Ag6BiSbS4Se4 (P1)

This crystal was modelled from Ag3SbS2Se2 (C2) by replacing 50% of the Sb by Bi in an ordered pattern.

VASP relaxed the cell in r2SCAN, with PBE PAW potentials (S, Se, Ag, Sb, Bi_d), a 450 eV cutoff, Gaussian smearing of 0.1 eV. That geometry also served for the hybrid HSE06 (VASP). A copy was also relaxed with PBEsol (VASP).

Computing times, on virtual CPUs of a shared Intel Xeon server
Method | k-points | One run
r2SCAN (VASP) | 5×5×4 | not given
r2SCAN (GPAW) | 5×5×4 | 12 min on 8 CPUs
PBEsol (VASP) | 5×5×4 | not given
mTASK (VASP) | 5×5×4 | not given
HSE06 (VASP) | 3×3×2 | not given
sX-LDA (VASP) | 3×3×2 | not given
One run is the wall time to compute the 16-atom cell from scratch, at fixed geometry with those k-points, plus any analysis of its bands, orbitals and charges, which differs between methods.

Spin-orbit coupling is left out of the properties listed below, though the crystal holds Bi and Sb. The formation energy's elemental references include the S8 molecule. The density of states is a broadened average over interpolated bands, and can be 20% or more from the value at the Fermi level itself.

The crystal is triclinic (P1). Its primitive cell in extended XYZ format, in Å:
16
Lattice="-6.5879 -2.9439 0.0369 -3.9235 2.9467 -5.3401 2.6717 -5.9017 -5.3855" pbc="T T T"
S -0.601 -4.329 -8.761
S -3.424 -4.391 -3.426
S -4.54 -4.265 -7.242
S -0.493 -1.437 -1.975
Se -4.411 -1.414 -0.682
Se -1.836 -1.316 -6.119
Se -6.097 -1.318 -4.645
Se 0.553 -4.291 -4.613
Ag -3.86 -8.638 -5.275
Ag -3.99 -2.68 -5.341
Ag -1.405 -0.027 -3.831
Ag -5.41 -3.019 -9.195
Ag -6.393 -5.879 -6.838
Ag -2.444 -2.996 -1.59
Bi -2.593 -5.702 -8.006
Sb -5.256 -5.748 -2.675

At 0 K, the machine-learned potential PET-MAD-S 1.6 finds no imaginary vibration at the zone centre.

Property | r2SCAN | HSE06 | PBEsol
Band gap (eV) | 0.03 | 0.15 | 0.00
Formation energy (eV/atom) | −0.132 | n/a | −0.055
Volume per atom (Å³) | 26.06 | n/a | 25.24
Density of states within 0.4 eV of E_F (states/eV per atom) | n/a | n/a | 0.43

The r2SCAN gap is so narrow that the bands may be crossed or inverted.